SmCo3P7 (R-3c)

The starting structure is that of CaIr3Si7 (R-3c), with Ca replaced by Sm, Ir replaced by Co, and Si replaced by P.

Method
VASP relaxed the atoms and the lattice in PBE, with PBE PAW potentials (P, Co, Sm_3), a 520 eV cutoff, Gaussian smearing of 0.1 eV and 4×4×4 k-points along the computed cell's own vectors. The spins are collinear and spin–orbit coupling is left out, so no moment has an orbital part. An atom's moment is the part within a sphere round it, so the atoms' moments needn't add up to the cell's.

Computing times, on virtual CPUs of a shared Intel Xeon server
Method | k-points | Work | Runs | Total CPU time
PBE (VASP) | 4×4×4 | 1 cell of 22 atoms, relaxed | 4 | 2 h
A total includes any relaxation, mostly from another method's geometry, and further runs for band edges, spin states, other properties or references, whose cells and meshes can differ.

A machine-learned potential finds that the relaxed structure, once disturbed, distorts and gains about 140 meV per atom or more. The atoms moved far, or the cell changed much in shape, as it relaxed. So its bonds may not be those of the starting structure. The 4f electrons of Sm are frozen in the core, as in Sm³⁺, so no computed moment includes theirs. By Hund's rules the free ion has 0.71 μB, from spin and orbit together, and a crystal's field can lower that. The PBE formation energy is against the pure elements, each relaxed by the same method, and has no fitted corrections. In a test on known compounds, such values lay typically 0.05 eV per atom from measured enthalpies, and over 0.18 in one case of ten. It doesn't show whether the crystal is stable against other compounds.

Structure
The crystal is trigonal, R-3c (No. 167, hexagonal axes), with a = 8.220 Å, c = 17.403 Å. These and the sites are of the conventional cell, and the computed one has 22 atoms.

Element | Site | Position | Spin moment in PBE, without the 4f electrons of Sm (μB)
P | 36f | 0.2375, 0.0243, 0.1240 | 0.00
P | 6a | 0, 0, 1/4 | 0.00
Co | 18e | 0, 0.2581, 1/4 | 0.00
Sm | 6b | 0, 0, 0 | 0.00

Results
Net spin moment of the 22-atom cell, without the 4f electrons of Sm: PBE gives 0.00 μB
Formation energy: PBE gives −0.329 eV/atom
Volume: PBE gives 15.43 Å³ per atom

In PBE the state given has no atom with a moment of 0.1 μB or more, and no gap or one of under 0.1 eV. Its spins started with sizes of 2.5 μB on Co. The crystal was first relaxed from a start with parallel spins, and two other patterns of signs were then tried at that geometry. Both ended with much the same moments as the first. An order that wasn't tried may lie lower. The relaxation kept the symmetry of the atoms and their starting spins. Any distortions of under 0.02 Å were then averaged out.